Monoclinic Zr4SSe6Te from first principles

Zr4SSe6Te was modelled from Mo4SSe6Te (Pm; itself made from MoSe2 by substitution) by replacing Mo by Zr.

We optimised the atoms and lattice with plane-wave PBE+D3(BJ) in VASP, keeping the symmetry.

Computing times, on virtual CPUs of a shared server
Method | k-points | One run
PBE+D3(BJ) (VASP) | 6×10×3 | 3.3 min on 4 CPUs
One run is the wall time to compute the 12-atom cell from scratch, at fixed geometry with those k-points, plus any analysis of its bands, orbitals and charges, which differs between methods.

The density of states is a broadened average over interpolated bands, and can be 20% or more from the value at the Fermi level itself. The formation energy's elemental references include the S8 molecule.

The crystal is monoclinic (Pm). Its primitive cell in extended XYZ format, in Å:
12
Lattice="0 -0.0029 6.3601 3.6723 0 0 0 12.6929 0" pbc="T T T"
S 1.836 1.534 5.295
Se 0 7.869 4.215
Se 1.836 4.78 5.305
Se 0 11.241 4.259
Se 0 1.411 2.159
Se 1.836 7.91 1.073
Se 1.836 11.267 1.027
Zr 0 3.062 4.297
Zr 1.836 9.502 5.293
Zr 1.836 2.961 1.018
Zr 0 9.639 2.116
Te 0 4.963 2.103

Property | PBE+D3(BJ)
Formation energy (eV/atom) | −1.176
Volume per atom (Å³) | 24.70
Density of states within 0.4 eV of E_F (states/eV per atom) | 0.37

It has no band gap in PBE+D3(BJ), and the states at the Fermi level are mainly Zr d and Se p. The tight-binding model GFN1-xTB has no result, as it relaxes the crystal to another structure.